Orthorhombic ZrNbIr2 from first principles

This crystal was derived from ZrTiNi2 (Pm; itself made from NiTi by substitution) by replacing Ti by Nb, then replacing Ni by Ir.

r2SCAN: meta-GGA DFT (VASP), gave the structure
PBEsol: plane-wave DFT (GPAW), relaxed for itself
PET-OMat-S: machine-learned potential, relaxed for itself
BLYP: plane-wave DFT (VASP), relaxed for itself

Computing times, on virtual CPUs of a shared Intel Xeon server
Method | k-points | One run
r2SCAN (VASP) | 12×9×7 | not given
r2SCAN (GPAW) | 12×9×7 | 3.2 min on 8 CPUs
PBEsol (GPAW) | 12×9×7 | 1.8 min on 6 CPUs
BLYP (VASP) | 12×9×7 | not given
rSCAN (VASP) | 12×9×7 | not given
PET-OMat-S | n/a | under 1 s on 1 CPU
One run is the wall time to compute the 4-atom cell from scratch, at fixed geometry with those k-points, plus any analysis of its bands, orbitals and charges, which differs between methods.

The Fermi velocity is from interpolated bands, which at times puts it 10 to 20% too low. The density of states is a broadened average over interpolated bands, and can be 20% or more from the value at the Fermi level itself.

Orthorhombic, Amm2 (No. 38), with a = 4.388 Å, b = 3.093 Å, c = 10.219 Å
Nb 2a (0, 0, 0.8568)
Ir 2b (1/2, 0, 0.4063), 2a (0, 0, 0.5918)
Zr 2b (1/2, 0, 0.1451)

At 0 K, PET-OMat-S finds no imaginary vibration in a supercell of 64 atoms.

Property | r2SCAN | PBEsol | PET-OMat-S | BLYP
Formation energy (eV/atom) | −0.772 | −0.637 | −0.674 | −0.788
Volume per atom (Å³) | 17.34 | 16.89 | 17.52 | 18.42
Bulk modulus (GPa) | n/a | n/a | 209 | n/a
Density of states at E_F (states/eV per atom) | 0.57 | 0.71 | n/a | 0.72
Mean Fermi velocity (10⁵ m/s) | 4.2 | 3.6 | n/a | 3.5

It has no band gap in r2SCAN.